Relaxed structures: AlVGe2

Hydrostatic pressure was applied to AlVGe2. The atoms and the lattice relaxed at each pressure.

AlVGe2 (R3m), unstable to distortion according to a learned potential, relaxed in PBEsol (GPAW):
{"group": "R3m", "cell": {"a": 3.986, "c": 15.759}, "sites": [["Al", "3a", 0, 0, 0.5161], ["Ge", "3a", 0, 0, 0.1146], ["Ge", "3a", 0, 0, 0.6729], ["V", "3a", 0, 0, 0.9464]]}

AlVGe2 (R3m), at 5 GPa, relaxed in PBEsol (GPAW):
{"group": "R3m", "cell": {"a": 3.925, "c": 15.335}, "sites": [["Al", "3a", 0, 0, 0.516], ["Ge", "3a", 0, 0, 0.115], ["Ge", "3a", 0, 0, 0.6752], ["V", "3a", 0, 0, 0.9439]]}

AlVGe2 (R3m), at 10 GPa, relaxed in PBEsol (GPAW):
{"group": "R3m", "cell": {"a": 3.88, "c": 14.971}, "sites": [["Al", "3a", 0, 0, 0.4845], ["Ge", "3a", 0, 0, 0.323], ["Ge", "3a", 0, 0, 0.8844], ["V", "3a", 0, 0, 0.0581]]}

AlVGe2 (R3m), at 20 GPa, relaxed in PBEsol (GPAW):
{"group": "R3m", "cell": {"a": 4.106, "c": 11.119}, "sites": [["Al", "3a", 0, 0, 0.4374], ["Ge", "3a", 0, 0, 0.1839], ["Ge", "3a", 0, 0, 0.6916], ["V", "3a", 0, 0, 0.9371]]}
